Relaxed structures: CsIn3

A uniaxial stress strained CsIn3 along [001]. Positive strain is tensile. The atoms and the rest of the lattice relaxed, so that the only stress is the imposed one.

CsIn3 (I-4m2), relaxed in HSE06 (VASP):
{"group": "I-4m2", "cell": {"a": 7.161, "c": 16.948}, "sites": [["Cs", "2a", 0, 0, 0], ["Cs", "4f", 0, 0.5, 0.1268], ["In", "2b", 0, 0, 0.5], ["In", "8i", 0, 0.2071, 0.7793], ["In", "8i", 0, 0.303, 0.6094]]}

CsIn3 (I-4m2), relaxed in PBEsol (GPAW):
{"group": "I-4m2", "cell": {"a": 7.024, "c": 16.673}, "sites": [["Cs", "2a", 0, 0, 0], ["Cs", "4f", 0, 0.5, 0.1268], ["In", "2b", 0, 0, 0.5], ["In", "8i", 0, 0.2065, 0.7803], ["In", "8i", 0, 0.3016, 0.6092]]}

CsIn3 (I-4m2), -0.5% uniaxial strain along [001], relaxed in HSE06 (VASP):
{"group": "I-4m2", "cell": {"a": 7.167, "c": 16.862}, "sites": [["Cs", "2a", 0, 0, 0], ["Cs", "4f", 0, 0.5, 0.1268], ["In", "2b", 0, 0, 0.5], ["In", "8i", 0, 0.2071, 0.7794], ["In", "8i", 0, 0.3033, 0.6091]]}

CsIn3 (I-4m2), -0.5% uniaxial strain along [001], relaxed in PBEsol (GPAW):
{"group": "I-4m2", "cell": {"a": 7.032, "c": 16.588}, "sites": [["Cs", "2a", 0, 0, 0], ["Cs", "4f", 0, 0.5, 0.1268], ["In", "2b", 0, 0, 0.5], ["In", "8i", 0, 0.2065, 0.7805], ["In", "8i", 0, 0.302, 0.6089]]}

CsIn3 (I-4m2), -0.5% uniaxial strain along [001], relaxed in r2SCAN (VASP):
{"group": "I-4m2", "cell": {"a": 7.148, "c": 16.834}, "sites": [["Cs", "2a", 0, 0, 0], ["Cs", "4f", 0, 0.5, 0.1273], ["In", "2b", 0, 0, 0.5], ["In", "8i", 0, 0.2069, 0.7794], ["In", "8i", 0, 0.3035, 0.6089]]}

CsIn3 (I-4m2), -1% uniaxial strain along [001], relaxed in HSE06 (VASP):
{"group": "I-4m2", "cell": {"a": 7.174, "c": 16.777}, "sites": [["Cs", "2a", 0, 0, 0], ["Cs", "4f", 0, 0.5, 0.1269], ["In", "2b", 0, 0, 0.5], ["In", "8i", 0, 0.2071, 0.7796], ["In", "8i", 0, 0.3036, 0.6088]]}

CsIn3 (I-4m2), -1% uniaxial strain along [001], relaxed in PBEsol (GPAW):
{"group": "I-4m2", "cell": {"a": 7.039, "c": 16.505}, "sites": [["Cs", "2a", 0, 0, 0], ["Cs", "4f", 0, 0.5, 0.1268], ["In", "2b", 0, 0, 0.5], ["In", "8i", 0, 0.2064, 0.7806], ["In", "8i", 0, 0.3023, 0.6086]]}

CsIn3 (I-4m2), -1% uniaxial strain along [001], relaxed in r2SCAN (VASP):
{"group": "I-4m2", "cell": {"a": 7.155, "c": 16.749}, "sites": [["Cs", "2a", 0, 0, 0], ["Cs", "4f", 0, 0.5, 0.1274], ["In", "2b", 0, 0, 0.5], ["In", "8i", 0, 0.207, 0.7796], ["In", "8i", 0, 0.3038, 0.6086]]}

CsIn3 (I-4m2), -1.5% uniaxial strain along [001], relaxed in HSE06 (VASP):
{"group": "I-4m2", "cell": {"a": 7.178, "c": 16.693}, "sites": [["Cs", "2a", 0, 0, 0], ["Cs", "4f", 0, 0.5, 0.1269], ["In", "2b", 0, 0, 0.5], ["In", "8i", 0, 0.2071, 0.7797], ["In", "8i", 0, 0.3038, 0.6085]]}

CsIn3 (I-4m2), -1.5% uniaxial strain along [001], relaxed in PBEsol (GPAW):
{"group": "I-4m2", "cell": {"a": 7.047, "c": 16.422}, "sites": [["Cs", "2a", 0, 0, 0], ["Cs", "4f", 0, 0.5, 0.1268], ["In", "2b", 0, 0, 0.5], ["In", "8i", 0, 0.2064, 0.7807], ["In", "8i", 0, 0.3026, 0.6083]]}

CsIn3 (I-4m2), -1.5% uniaxial strain along [001], relaxed in r2SCAN (VASP):
{"group": "I-4m2", "cell": {"a": 7.162, "c": 16.665}, "sites": [["Cs", "2a", 0, 0, 0], ["Cs", "4f", 0, 0.5, 0.1274], ["In", "2b", 0, 0, 0.5], ["In", "8i", 0, 0.207, 0.7797], ["In", "8i", 0, 0.3041, 0.6083]]}

CsIn3 (I-4m2), -1.5% uniaxial strain along [001], other dimensions held, relaxed in HSE06 (VASP):
{"group": "I-4m2", "cell": {"a": 7.162, "c": 16.693}, "sites": [["Cs", "2a", 0, 0, 0], ["Cs", "4f", 0, 0.5, 0.1269], ["In", "2b", 0, 0, 0.5], ["In", "8i", 0, 0.2069, 0.7797], ["In", "8i", 0, 0.3036, 0.6086]]}

CsIn3 (I-4m2), -1.5% uniaxial strain along [001], other dimensions held, relaxed in PBEsol (GPAW):
{"group": "I-4m2", "cell": {"a": 7.025, "c": 16.422}, "sites": [["Cs", "2a", 0, 0, 0], ["Cs", "4f", 0, 0.5, 0.1269], ["In", "2b", 0, 0, 0.5], ["In", "8i", 0, 0.2063, 0.7808], ["In", "8i", 0, 0.3023, 0.6084]]}

CsIn3 (I-4m2), -1.5% uniaxial strain along [001], other dimensions held, relaxed in r2SCAN (VASP):
{"group": "I-4m2", "cell": {"a": 7.141, "c": 16.665}, "sites": [["Cs", "2a", 0, 0, 0], ["Cs", "4f", 0, 0.5, 0.1275], ["In", "2b", 0, 0, 0.5], ["In", "8i", 0, 0.2068, 0.7797], ["In", "8i", 0, 0.3038, 0.6084]]}
